CaAlGaSe4 (Ama2)

CaAlGaSe4 was derived from BaGa2Se4 (Cccm) by replacing 50% of the Ga by Al in an ordered pattern, then replacing Ba by Ca.

Method
Structure relaxed by r2SCAN in our DFT code. Also run on that structure: the hybrid HSE06 (our DFT code). Relaxed separately: PBEsol (our DFT code) and the machine-learned potential MACE-MPA-0.

Computing times, on virtual CPUs of a shared AMD EPYC server
Method | k-points | One run
r2SCAN (our DFT code) | 5×5×2 | 95 s on 1 CPU
PBEsol (our DFT code) | 5×5×2 | 50 s on 1 CPU
MS2 (GPAW) | 5×5×2 | not given
DD-RSH-CAM (VASP) | 3×3×1 | not given
HSE06 (our DFT code) | 4×4×2 | 94 s on 2 CPUs
MACE-MPA-0 | n/a | under 1 s on 1 CPU
One run is the wall time to compute the 14-atom cell from scratch, at fixed geometry with those k-points, plus any analysis of its bands, orbitals and charges, which differs between methods. One run of DD-RSH-CAM (VASP) leaves out the run for its permittivity. Semilocal runs correct the energies, forces and stresses of HSE06 (our DFT code) for a coarse k-mesh, and a single run's time leaves them out.

The HSE06 k-mesh is coarse, which can put its gap about 0.05 eV off.

Structure
The crystal is orthorhombic, Ama2 (No. 40), with a = 10.685 Å, b = 10.669 Å, c = 6.249 Å. Its sites are Al 4b (1/4, 0.2632, 0.001); Ga 4b (1/4, 0.2380, 0.498); Se 8c (0.0780, 0.2516, 0.248), 4b (3/4, 0.0779, 0.232), 4b (1/4, 0.0801, 0.771); Ca 4a (0, 0, 0.001). Ca has 8 Se at 3.15 to 3.20 Å; Al has 4 Se at 2.39 to 2.42 Å; Ga has 4 Se at 2.40 to 2.45 Å.

Properties
Property | r2SCAN | HSE06 | PBEsol | MACE-MPA-0
Band gap (eV) | 2.74 | 3.28 | 2.19 | n/a
Formation energy (eV/atom) | −1.283 | n/a | −1.095 | −1.115
Volume per atom (Å³) | 25.44 | n/a | 24.40 | 26.23
Mean static permittivity | 11.6 | n/a | 12.3 | n/a
Bulk modulus (GPa) | n/a | n/a | 38 | 35
Harmonic-mean electron mass (m_e) | 0.457 | 0.421 | 0.416 | n/a
Mean electronic permittivity | 5.71 | n/a | 6.86 | n/a
Shear modulus (GPa) | n/a | n/a | 22 | 15
Debye temperature from elasticity (K) | n/a | n/a | 255 | 216
Highest TO phonon at Γ (cm⁻¹) | 397 | n/a | 387 | 363

In r2SCAN the gap is indirect; the valence edge is mainly Se p; the conduction edge is mainly Se p and Ga s.

Stability
At 0 K, r2SCAN finds no imaginary vibration at the zone centre.